Hexagonal TaMoPt2Se8 from first principles

TaMoPt2Se8 was built from TaMoRe2S8 (P-6m2; itself made from MoS2 by substitution) by replacing S by Se, then replacing Re by Pt.

Structure relaxed by rev-vdW-DF2 in the program VASP.

Computing times, on virtual CPUs of a shared Intel Xeon server
Method | k-points | One run
rev-vdW-DF2 (VASP) | 11×11×1 | not given
r2SCAN (GPAW) | 11×11×1 | 2.3 min on 6 CPUs
One run is the wall time to compute the 12-atom cell from scratch, at fixed geometry with those k-points, plus any analysis of its bands, orbitals and charges, which differs between methods.

The density of states is a broadened average over interpolated bands, and can be 20% or more from the value at the Fermi level itself.

The crystal is hexagonal (P-6m2). Its primitive cell in POSCAR format:
TaMoPt2Se8
1.0
3.4489 0 0
-1.7245 2.9869 0
0 0 24.7578
Se Mo Ta Pt
8 1 1 2
Direct
0.6667 0.3333 0.1894
0.3333 0.6667 0.0658
0.6667 0.3333 0.3184
0.3333 0.6667 0.9342
0.6667 0.3333 0.6816
0.3333 0.6667 0.5678
0.6667 0.3333 0.8106
0.3333 0.6667 0.4322
0.6667 0.3333 0
0.6667 0.3333 0.5
0.3333 0.6667 0.2559
0.3333 0.6667 0.7441

Property | rev-vdW-DF2
Formation energy (eV/atom) | −0.319
Volume per atom (Å³) | 21.25
Density of states within 0.4 eV of E_F (states/eV per atom) | 0.55

It has no band gap in rev-vdW-DF2, and the states at the Fermi level are mainly Se p and Pt d.